Relaxed structures: CdZnO2

The amount of N in CdZnO2 was varied, by putting it in place of one O atom (site 2 of 8) in cells of 48 and 16 atoms. In each cell the atoms and the lattice relaxed.

CdZnO2 (P3m1), relaxed in r2SCAN (VASP):
{"group": "P3m1", "cell": {"a": 3.395, "c": 22.547}, "sites": [["Cd", "1a", 0, 0, 0.3774], ["Cd", "1a", 0, 0, 0.8774], ["Cd", "1c", "2/3", "1/3", 0.2393], ["Cd", "1c", "2/3", "1/3", 0.5156], ["O", "1a", 0, 0, 0.1986], ["O", "1a", 0, 0, 0.4743], ["O", "1a", 0, 0, 0.7259], ["O", "1a", 0, 0, 0.9754], ["O", "1c", "2/3", "1/3", 0.0874], ["O", "1c", "2/3", "1/3", 0.3361], ["O", "1c", "2/3", "1/3", 0.6138], ["O", "1c", "2/3", "1/3", 0.8368], ["Zn", "1a", 0, 0, 0.1124], ["Zn", "1a", 0, 0, 0.6391], ["Zn", "1c", "2/3", "1/3", 0.0005], ["Zn", "1c", "2/3", "1/3", 0.7507]]}

CdZnO2 (P3m1), relaxed in PBEsol (VASP):
{"group": "P3m1", "cell": {"a": 3.384, "c": 22.506}, "sites": [["Cd", "1a", 0, 0, 0.3776], ["Cd", "1a", 0, 0, 0.8776], ["Cd", "1c", "2/3", "1/3", 0.2398], ["Cd", "1c", "2/3", "1/3", 0.5154], ["O", "1a", 0, 0, 0.1989], ["O", "1a", 0, 0, 0.474], ["O", "1a", 0, 0, 0.7255], ["O", "1a", 0, 0, 0.9756], ["O", "1c", "2/3", "1/3", 0.0878], ["O", "1c", "2/3", "1/3", 0.3362], ["O", "1c", "2/3", "1/3", 0.6132], ["O", "1c", "2/3", "1/3", 0.8368], ["Zn", "1a", 0, 0, 0.1126], ["Zn", "1a", 0, 0, 0.6384], ["Zn", "1c", "2/3", "1/3", 0.0005], ["Zn", "1c", "2/3", "1/3", 0.7505]]}

N substituting for O (site 2 of 8) in CdZnO2 (P3m1), 4.17% N, spin-polarized, relaxed in r2SCAN (VASP):
{"group": "P31m", "cell": {"a": 5.89, "c": 22.485}, "sites": [["Cd", "1a", 0, 0, 0.4849], ["Cd", "1a", 0, 0, 0.7596], ["Cd", "2b", "1/3", "2/3", 0.4844], ["Cd", "2b", "1/3", "2/3", 0.762], ["Cd", "3c", 0, 0.6646, 0.6229], ["Cd", "3c", 0, 0.6663, 0.1229], ["N", "1a", 0, 0, 0.9107], ["O", "1a", 0, 0, 0.1628], ["O", "1a", 0, 0, 0.3862], ["O", "1a", 0, 0, 0.6629], ["O", "2b", "1/3", "2/3", 0.1629], ["O", "2b", "1/3", "2/3", 0.3858], ["O", "2b", "1/3", "2/3", 0.6648], ["O", "2b", "1/3", "2/3", 0.9117], ["O", "3c", 0, 0.666, 0.5257], ["O", "3c", 0, 0.6668, 0.2738], ["O", "3c", 0, 0.6685, 0.0241], ["O", "3c", 0, 0.6685, 0.8018], ["Zn", "1a", 0, 0, 0.0008], ["Zn", "1a", 0, 0, 0.2494], ["Zn", "2b", "1/3", "2/3", 0.2496], ["Zn", "2b", "1/3", "2/3", 0.9981], ["Zn", "3c", 0, 0.667, 0.3611], ["Zn", "3c", 0, 0.6721, 0.8886]]}

N substituting for O (site 2 of 8) in CdZnO2 (P3m1), 4.17% N, spin-polarized, relaxed in PBEsol (VASP):
{"group": "P31m", "cell": {"a": 5.855, "c": 22.527}, "sites": [["Cd", "1a", 0, 0, 0.4845], ["Cd", "1a", 0, 0, 0.7605], ["Cd", "2b", "1/3", "2/3", 0.4846], ["Cd", "2b", "1/3", "2/3", 0.7601], ["Cd", "3c", 0, 0.6665, 0.1224], ["Cd", "3c", 0, 0.667, 0.6224], ["N", "1a", 0, 0, 0.9113], ["O", "1a", 0, 0, 0.1632], ["O", "1a", 0, 0, 0.3869], ["O", "1a", 0, 0, 0.6644], ["O", "2b", "1/3", "2/3", 0.1633], ["O", "2b", "1/3", "2/3", 0.387], ["O", "2b", "1/3", "2/3", 0.6641], ["O", "2b", "1/3", "2/3", 0.9113], ["O", "3c", 0, 0.6652, 0.8012], ["O", "3c", 0, 0.6661, 0.0246], ["O", "3c", 0, 0.6667, 0.2746], ["O", "3c", 0, 0.6668, 0.5262], ["Zn", "1a", 0, 0, 0.2495], ["Zn", "1a", 0, 0, 0.9981], ["Zn", "2b", "1/3", "2/3", 0.2495], ["Zn", "2b", "1/3", "2/3", 0.9987], ["Zn", "3c", 0, 0.6666, 0.3616], ["Zn", "3c", 0, 0.6751, 0.8879]]}

N substituting for O (site 2 of 8) in CdZnO2 (P3m1), 12.5% N, spin-polarized, relaxed in r2SCAN (VASP):
16
Lattice="3.3726 0 0 -1.6863 2.9208 0 0 0 22.8065" pbc="T T T"
Zn 1.686 0.974 0.043
N 1.686 0.974 2.007
Zn 0 0 2.612
O 0 0 4.564
Cd 1.686 0.974 5.503
O 1.686 0.974 7.675
Cd 0 0 8.634
O 0 0 10.806
Cd 1.686 0.974 11.766
O 1.686 0.974 13.964
Zn 0 0 14.562
O 0 0 16.512
Zn 1.686 0.974 17.111
O 1.686 0.974 19.043
Cd 0 0 19.999
O 0 0 22.19

N substituting for O (site 2 of 8) in CdZnO2 (P3m1), 12.5% N, spin-polarized, relaxed in PBEsol (VASP):
16
Lattice="3.3601 0 0 -1.68 2.9099 0 0 0 22.711" pbc="T T T"
Zn 1.68 0.97 0.064
N 1.68 0.97 2.023
Zn 0 0 2.564
O 0 0 4.53
Cd 1.68 0.97 5.465
O 1.68 0.97 7.626
Cd 0 0 8.589
O 0 0 10.75
Cd 1.68 0.97 11.713
O 1.68 0.97 13.904
Zn 0 0 14.499
O 0 0 16.452
Zn 1.68 0.97 17.046
O 1.68 0.97 18.979
Cd 0 0 19.932
O 0 0 22.114
